Relaxed structures: NiO

In NiO, the spins of the Ni atoms were started parallel, alternating in sign from one plane of Ni to the next, or absent. The atoms, the lattice and the sizes of the moments relaxed in each state.

NiO (Fm-3m), spins ferromagnetic, relaxed in PBEsol:
{"group": "Fm-3m", "cell": {"a": 4.115}, "sites": [["Ni", "4a", 0, 0, 0], ["O", "4b", 0, 0, 0.5]]}

NiO (started in Fm-3m), spins alternating (001) planes, relaxed in PBEsol:
{"group": "I4/mmm", "cell": {"a": 2.898, "c": 4.081}, "sites": [["Ni", "2a", 0, 0, 0], ["O", "2b", 0, 0, 0.5]]}

NiO (started in Fm-3m), spins alternating (111) planes, relaxed in PBEsol:
{"group": "R-3m", "cell": {"a": 2.923, "c": 7.09}, "sites": [["Ni", "3b", 0, 0, 0.5], ["O", "3a", 0, 0, 0]]}

NiO (Fm-3m), no spin, relaxed in PBEsol:
{"group": "Fm-3m", "cell": {"a": 4.093}, "sites": [["Ni", "4b", 0, 0, 0.5], ["O", "4a", 0, 0, 0]]}
